Relaxed structures: HfZrTi2O8

In HfZrTi2O8, every Ti atom was replaced by Si, Ge or Sn. Each began in the structure of HfZrTi2O8, and the atoms and the lattice relaxed within its symmetry.

HfZrTi2O8 (Pm), unstable to distortion according to a learned potential, relaxed in r2SCAN (VASP):
{"group": "Pm", "cell": {"a": 6.185, "b": 3.619, "c": 6.721, "beta": 114.2}, "sites": [["Hf", "1a", 0.9792, 0, 0.4706], ["O", "1a", 0.3138, 0, 0.4093], ["O", "1a", 0.3603, 0, 0.949], ["O", "1a", 0.8283, 0, 0.1366], ["O", "1a", 0.8968, 0, 0.7285], ["O", "1b", 0.137, 0.5, 0.5493], ["O", "1b", 0.1833, 0.5, 0.0935], ["O", "1b", 0.6062, 0.5, 0.7692], ["O", "1b", 0.6736, 0.5, 0.3671], ["Ti", "1a", 0.0658, 0, 0.0094], ["Ti", "1b", 0.4323, 0.5, 0.4885], ["Zr", "1b", 0.5233, 0.5, 0.0288]]}

HfZrTi2O8 (Pm), unstable to distortion according to a learned potential, relaxed in PBEsol (VASP):
{"group": "Pm", "cell": {"a": 6.142, "b": 3.605, "c": 6.708, "beta": 113.92}, "sites": [["Hf", "1a", 0.978, 0, 0.4686], ["O", "1a", 0.3128, 0, 0.4097], ["O", "1a", 0.3605, 0, 0.9479], ["O", "1a", 0.8264, 0, 0.135], ["O", "1a", 0.8957, 0, 0.7283], ["O", "1b", 0.1373, 0.5, 0.5508], ["O", "1b", 0.1846, 0.5, 0.0932], ["O", "1b", 0.6069, 0.5, 0.7699], ["O", "1b", 0.6755, 0.5, 0.3679], ["Ti", "1a", 0.0657, 0, 0.0078], ["Ti", "1b", 0.4327, 0.5, 0.4905], ["Zr", "1b", 0.5238, 0.5, 0.0306]]}

HfZrSn2O8 (Pm), relaxed in r2SCAN (VASP):
{"group": "Pm", "cell": {"a": 6.031, "b": 3.463, "c": 7.185, "beta": 111.04}, "sites": [["Hf", "1a", 0.5281, 0, 0.5402], ["O", "1a", 0.169, 0, 0.3468], ["O", "1a", 0.4071, 0, 0.0771], ["O", "1a", 0.668, 0, 0.8477], ["O", "1a", 0.9043, 0, 0.5727], ["O", "1b", 0.0923, 0.5, 0.9258], ["O", "1b", 0.3322, 0.5, 0.6486], ["O", "1b", 0.5928, 0.5, 0.4259], ["O", "1b", 0.8351, 0.5, 0.1549], ["Sn", "1a", 0.0192, 0, 0.0426], ["Sn", "1b", 0.9802, 0.5, 0.4587], ["Zr", "1b", 0.4717, 0.5, 0.959]]}

HfZrSn2O8 (Pm), relaxed in PBEsol (VASP):
{"group": "Pm", "cell": {"a": 6.008, "b": 3.445, "c": 7.203, "beta": 110.7}, "sites": [["Hf", "1a", 0.5285, 0, 0.5424], ["O", "1a", 0.1683, 0, 0.3485], ["O", "1a", 0.4076, 0, 0.0773], ["O", "1a", 0.6663, 0, 0.8482], ["O", "1a", 0.9037, 0, 0.5754], ["O", "1b", 0.0934, 0.5, 0.9237], ["O", "1b", 0.3341, 0.5, 0.6485], ["O", "1b", 0.5924, 0.5, 0.425], ["O", "1b", 0.8351, 0.5, 0.153], ["Sn", "1a", 0.0194, 0, 0.0437], ["Sn", "1b", 0.9799, 0.5, 0.4575], ["Zr", "1b", 0.4713, 0.5, 0.957]]}

HfZrSi2O8 (Pm), held on the lattice of HfZrTi2O8, relaxed in r2SCAN (VASP):
{"group": "Pm", "cell": {"a": 6.185, "b": 3.62, "c": 6.719, "beta": 114.2}, "sites": [["Hf", "1a", 0.9206, 0, 0.4857], ["O", "1a", 0.316, 0, 0.3719], ["O", "1a", 0.4078, 0, 0.0228], ["O", "1a", 0.8594, 0, 0.1217], ["O", "1a", 0.9813, 0, 0.7911], ["O", "1b", 0.0907, 0.5, 0.478], ["O", "1b", 0.1841, 0.5, 0.1277], ["O", "1b", 0.5179, 0.5, 0.7068], ["O", "1b", 0.6444, 0.5, 0.3833], ["Si", "1a", 0.1311, 0, 0.0679], ["Si", "1b", 0.3673, 0.5, 0.43], ["Zr", "1b", 0.5793, 0.5, 0.013]]}

HfZrSi2O8 (Pm), held on the lattice of HfZrTi2O8, relaxed in PBEsol (VASP):
{"group": "Pm", "cell": {"a": 6.142, "b": 3.605, "c": 6.708, "beta": 113.92}, "sites": [["Hf", "1a", 0.9197, 0, 0.4835], ["O", "1a", 0.3155, 0, 0.3731], ["O", "1a", 0.409, 0, 0.0237], ["O", "1a", 0.858, 0, 0.1212], ["O", "1a", 0.9811, 0, 0.7891], ["O", "1b", 0.0901, 0.5, 0.477], ["O", "1b", 0.1851, 0.5, 0.1265], ["O", "1b", 0.5181, 0.5, 0.7093], ["O", "1b", 0.6459, 0.5, 0.384], ["Si", "1a", 0.1302, 0, 0.0666], ["Si", "1b", 0.3681, 0.5, 0.4314], ["Zr", "1b", 0.5792, 0.5, 0.0147]]}
